Relaxed structures: Cs2CdSnBr5Cl

Hydrostatic pressure was applied to Cs2CdSnBr5Cl. The atoms and the lattice relaxed at each pressure.

Cs2CdSnBr5Cl (Amm2), at 2 GPa, relaxed in PBEsol (VASP):
{"group": "Amm2", "cell": {"a": 5.563, "b": 10.979, "c": 10.71}, "sites": [["Br", "2a", 0, 0, 0.5075], ["Br", "2a", 0, 0, 0.9939], ["Br", "2b", 0.5, 0, 0.2436], ["Br", "4e", 0.5, 0.2434, 0.9977], ["Cd", "2b", 0.5, 0, 0.9945], ["Cl", "2b", 0.5, 0, 0.7571], ["Cs", "4d", 0, 0.2484, 0.2502], ["Sn", "2b", 0.5, 0, 0.5076]]}

Cs2CdSnBr5Cl (Amm2), at 4 GPa, relaxed in PBEsol (VASP):
{"group": "Amm2", "cell": {"a": 5.465, "b": 10.797, "c": 10.543}, "sites": [["Br", "2a", 0, 0, 0.5006], ["Br", "2a", 0, 0, 0.9954], ["Br", "2b", 0.5, 0, 0.2457], ["Br", "4e", 0.5, 0.2438, 0.9977], ["Cd", "2b", 0.5, 0, 0.9965], ["Cl", "2b", 0.5, 0, 0.7584], ["Cs", "4d", 0, 0.2494, 0.2495], ["Sn", "2b", 0.5, 0, 0.5091]]}

Cs2CdSnBr5Cl (Amm2), at 6 GPa, relaxed in PBEsol (VASP):
{"group": "Amm2", "cell": {"a": 5.364, "b": 10.649, "c": 10.429}, "sites": [["Br", "2a", 0, 0, 0.4828], ["Br", "2a", 0, 0, 0.9984], ["Br", "2b", 0.5, 0, 0.2507], ["Br", "4e", 0.5, 0.2443, 0.9966], ["Cd", "2b", 0.5, 0, 0.0027], ["Cl", "2b", 0.5, 0, 0.7635], ["Cs", "4d", 0, 0.2474, 0.7469], ["Sn", "2b", 0.5, 0, 0.515]]}
